Tetragonal Cd3ZnSe4 from first principles

Cd3ZnSe4 was derived from Cd3ZnTe4 (P-4m2; itself made from CdTe by substitution) by replacing Te by Se.

Our DFT code relaxed the cell in r2SCAN, with our DFT code's soft PAW datasets, plane waves to 500 eV, Gaussian smearing of 0.02 eV. That geometry also served for G0W0@PBEsol (VASP).

Computing times, on virtual CPUs of a shared AMD EPYC server
Method | k-points | One run
r2SCAN (our DFT code) | 6×6×2 | 51 s on 1 CPU
MS1 (VASP) | 6×6×2 | not given
LAK (VASP) | 6×6×2 | not given
HSE06 (VASP) | 4×4×1 | not given
DD-RSH-CAM (VASP) | 4×4×1 | not given
G0W0@PBEsol (VASP) | 4×4×1 | not given
evGW0@r2SCAN (VASP) | 3×3×1 | not given
One run is the wall time to compute the 8-atom cell from scratch, at fixed geometry with those k-points, plus any analysis of its bands, orbitals and charges, which differs between methods. One run of DD-RSH-CAM (VASP) leaves out the run for its permittivity.

The G0W0@PBEsol gap is rough, as its basis and k-mesh aren't fully converged. For the thermal conductivity, force constants were fitted to randomly displaced supercells, with k-meshes of their own, for the phonons' Boltzmann equation with three-phonon, four-phonon and isotope scattering. The crystal is perfect, ordered and at its 0 K volume, and conduction and scattering by electrons are left out. With r2SCAN or PBEsol, half of about 90 measured crystals came within a fifth and nine in ten within a factor of 2, not counting the softest and most anharmonic, for which no value is given. A random alloy can conduct several times less than an ordered one, and tens of times less if its masses differ widely. A learned potential lacks long-range dipole forces, and is typically 10 to 25% from DFT.

Property | r2SCAN | G0W0@PBEsol
Band gap (eV) | 1.14 | 1.31
Formation energy (eV/atom) | −0.772 | n/a
Volume per atom (Å³) | 27.21 | n/a
Mean lattice thermal conductivity at 300 K (W/(m K)) | 5.43 | n/a

In r2SCAN the gap is direct; the valence edge is mainly Se p; the conduction edge is mainly Cd s and Se s. The self-consistent evGW0@r2SCAN in the program VASP gives a band gap of 1.66 eV. LDA+SOC in our DFT code disagrees on the band gap, giving 0.25 eV. The hybrid DD-RSH-CAM in the program VASP disagrees on the band gap, giving 2.08 eV.

At 0 K, r2SCAN finds no imaginary vibration at the zone centre.

data_Cd3ZnSe4
_symmetry_space_group_name_H-M 'P-4m2'
_symmetry_Int_Tables_number 115
_cell_length_a 4.237
_cell_length_b 4.237
_cell_length_c 12.128
_cell_angle_alpha 90
_cell_angle_beta 90
_cell_angle_gamma 90
loop_
_atom_site_label
_atom_site_fract_x
_atom_site_fract_y
_atom_site_fract_z
Zn1 0 0 0.5
Cd1 0 0 0
Cd2 0.5 0.5 0.2611
Se1 0 0.5 0.3921
Se2 0.5 0 0.1306